Relaxed structures: AuFeV2O7

Biaxial strain was applied to AuFeV2O7 in the (001) plane. Positive strain is tensile. Indices refer to the conventional cell of the ordered crystal (C2). The atoms and the rest of the lattice relaxed, so that the only stress is the imposed one.

AuFeV2O7 (C2), +0.5% biaxial strain in the (001) plane, spin-polarized, relaxed in PBE (VASP):
{"group": "C2", "cell": {"a": 7.306, "b": 8.294, "c": 5.081, "beta": 106.62}, "sites": [["Au", "2a", 0, 0.7133, 0], ["Fe", "2a", 0, 0.1694, 0], ["O", "2b", 0, 0.5682, 0.5], ["O", "4c", 0.1152, 0.0035, 0.2832], ["O", "4c", 0.1678, 0.3388, 0.2445], ["O", "4c", 0.2155, 0.1649, 0.8033], ["V", "4c", 0.2113, 0.5174, 0.4076]]}

AuFeV2O7 (C2), +1% biaxial strain in the (001) plane, spin-polarized, relaxed in PBE (VASP):
{"group": "C2", "cell": {"a": 7.342, "b": 8.335, "c": 5.064, "beta": 106.75}, "sites": [["Au", "2a", 0, 0.7132, 0], ["Fe", "2a", 0, 0.1697, 0], ["O", "2b", 0, 0.5672, 0.5], ["O", "4c", 0.1157, 0.0044, 0.2833], ["O", "4c", 0.1672, 0.3392, 0.2441], ["O", "4c", 0.2162, 0.1641, 0.8042], ["V", "4c", 0.2104, 0.5173, 0.407]]}

AuFeV2O7 (C2), +1.5% biaxial strain in the (001) plane, spin-polarized, relaxed in PBE (VASP):
{"group": "C2", "cell": {"a": 7.379, "b": 8.377, "c": 5.049, "beta": 106.89}, "sites": [["Au", "2a", 0, 0.713, 0], ["Fe", "2a", 0, 0.1699, 0], ["O", "2b", 0, 0.5662, 0.5], ["O", "4c", 0.1162, 0.0054, 0.2833], ["O", "4c", 0.1667, 0.3396, 0.2438], ["O", "4c", 0.217, 0.1632, 0.8051], ["V", "4c", 0.2096, 0.5172, 0.4063]]}

AuFeV2O7 (C2), +1.5% biaxial strain in the (001) plane, other dimensions held, spin-polarized, relaxed in PBE (VASP):
{"group": "C2", "cell": {"a": 7.379, "b": 8.377, "c": 5.103, "beta": 106.71}, "sites": [["Au", "2a", 0, 0.7092, 0], ["Fe", "2a", 0, 0.1691, 0], ["O", "2b", 0, 0.5673, 0.5], ["O", "4c", 0.1171, 0.0071, 0.2851], ["O", "4c", 0.1658, 0.3401, 0.2458], ["O", "4c", 0.2177, 0.1625, 0.8059], ["V", "4c", 0.2096, 0.5175, 0.4071]]}
